Relaxed structures: SiC

In SiC, one C atom in 24 (site 2 of 3) was replaced by B, N or P. All runs used one cell of 48 atoms, in which the atoms and the lattice relaxed.

B substituting for C (site 2 of 3) in SiC (P63mc), 1 in 24, relaxed in PBE (Quantum ESPRESSO):
{"group": "P3m1", "cell": {"a": 6.198, "c": 15.267}, "sites": [["B", "1a", 0, 0, 0.7103], ["C", "1a", 0, 0, 0.0421], ["C", "1b", "1/3", "2/3", 0.3724], ["C", "1b", "1/3", "2/3", 0.875], ["C", "1c", "2/3", "1/3", 0.2082], ["C", "1c", "2/3", "1/3", 0.5412], ["C", "3d", 0.0007, 0.5003, 0.0428], ["C", "3d", 0.1664, 0.3328, 0.2081], ["C", "3d", 0.1681, 0.3363, 0.5392], ["C", "3d", 0.3335, 0.1668, 0.3739], ["C", "3d", 0.3363, 0.1681, 0.8769], ["C", "3d", 0.5004, 0.0009, 0.7083], ["Si", "1a", 0, 0, 0.1664], ["Si", "1a", 0, 0, 0.8372], ["Si", "1b", "1/3", "2/3", 0.0005], ["Si", "1b", "1/3", "2/3", 0.4962], ["Si", "1c", "2/3", "1/3", 0.3325], ["Si", "1c", "2/3", "1/3", 0.6659], ["Si", "3d", 0.0003, 0.5002, 0.1669], ["Si", "3d", 0.1664, 0.3329, 0.3322], ["Si", "3d", 0.1698, 0.3397, 0.6634], ["Si", "3d", 0.3336, 0.1668, 0.4987], ["Si", "3d", 0.3348, 0.1674, 0.0011], ["Si", "3d", 0.5002, 0.0004, 0.8339]]}

N substituting for C (site 2 of 3) in SiC (P63mc), 1 in 24, spin-polarized, relaxed in PBE (Quantum ESPRESSO):
{"group": "P3m1", "cell": {"a": 6.181, "c": 15.147}, "sites": [["C", "1a", 0, 0, 0.0415], ["C", "1b", "1/3", "2/3", 0.3756], ["C", "1b", "1/3", "2/3", 0.8741], ["C", "1c", "2/3", "1/3", 0.2078], ["C", "1c", "2/3", "1/3", 0.5418], ["C", "3d", 0.1655, 0.331, 0.5423], ["C", "3d", 0.1668, 0.3336, 0.208], ["C", "3d", 0.3321, 0.166, 0.8731], ["C", "3d", 0.3334, 0.1667, 0.3746], ["C", "3d", 0.5001, 0.0002, 0.0409], ["C", "3d", 0.5006, 0.0013, 0.7084], ["N", "1a", 0, 0, 0.708], ["Si", "1a", 0, 0, 0.1669], ["Si", "1a", 0, 0, 0.8337], ["Si", "1b", "1/3", "2/3", 0.5015], ["Si", "1b", "1/3", "2/3", 0.9997], ["Si", "1c", "2/3", "1/3", 0.3329], ["Si", "1c", "2/3", "1/3", 0.6664], ["Si", "3d", 0.0002, 0.5001, 0.833], ["Si", "3d", 0.1668, 0.3336, 0.3332], ["Si", "3d", 0.1705, 0.3409, 0.6656], ["Si", "3d", 0.3327, 0.1664, 0.9997], ["Si", "3d", 0.3336, 0.1668, 0.4998], ["Si", "3d", 0.5, 0, 0.1665]]}

P substituting for C (site 2 of 3) in SiC (P63mc), 1 in 24, relaxed in PBE (Quantum ESPRESSO):
{"group": "P3m1", "cell": {"a": 6.237, "c": 15.306}, "sites": [["C", "1a", 0, 0, 0.0423], ["C", "1b", "1/3", "2/3", 0.3712], ["C", "1b", "1/3", "2/3", 0.8751], ["C", "1c", "2/3", "1/3", 0.2079], ["C", "1c", "2/3", "1/3", 0.5412], ["C", "3d", 0.0012, 0.5006, 0.0434], ["C", "3d", 0.1663, 0.3327, 0.208], ["C", "3d", 0.168, 0.336, 0.5369], ["C", "3d", 0.3339, 0.167, 0.3733], ["C", "3d", 0.3377, 0.1689, 0.8783], ["C", "3d", 0.5023, 0.0045, 0.7091], ["P", "1a", 0, 0, 0.707], ["Si", "1a", 0, 0, 0.167], ["Si", "1a", 0, 0, 0.8497], ["Si", "1b", "1/3", "2/3", 0.0009], ["Si", "1b", "1/3", "2/3", 0.4947], ["Si", "1c", "2/3", "1/3", 0.3322], ["Si", "1c", "2/3", "1/3", 0.6664], ["Si", "3d", 0.0002, 0.5001, 0.1677], ["Si", "3d", 0.1664, 0.3329, 0.3321], ["Si", "3d", 0.1887, 0.3773, 0.659], ["Si", "3d", 0.3334, 0.1667, 0.498], ["Si", "3d", 0.336, 0.168, 0.0031], ["Si", "3d", 0.5003, 0.0006, 0.8341]]}
